Relaxed structures: BaSrHf2O6

In BaSrHf2O6, a fraction x of the Hf atoms was replaced by Ti. Every composition used one cell of 10 atoms with 2 of these sites, and the atoms and the lattice relaxed.

BaSrHf2O6 (Cmmm), relaxed in PBE (VASP):
{"group": "Cmmm", "cell": {"a": 8.288, "b": 8.326, "c": 4.176}, "sites": [["Ba", "2a", 0, 0, 0], ["Hf", "4f", 0.25, 0.25, 0.5], ["O", "4e", 0.25, 0.25, 0], ["O", "4h", 0.2213, 0.5, 0.5], ["O", "4j", 0, 0.2269, 0.5], ["Sr", "2b", 0, 0.5, 0]]}
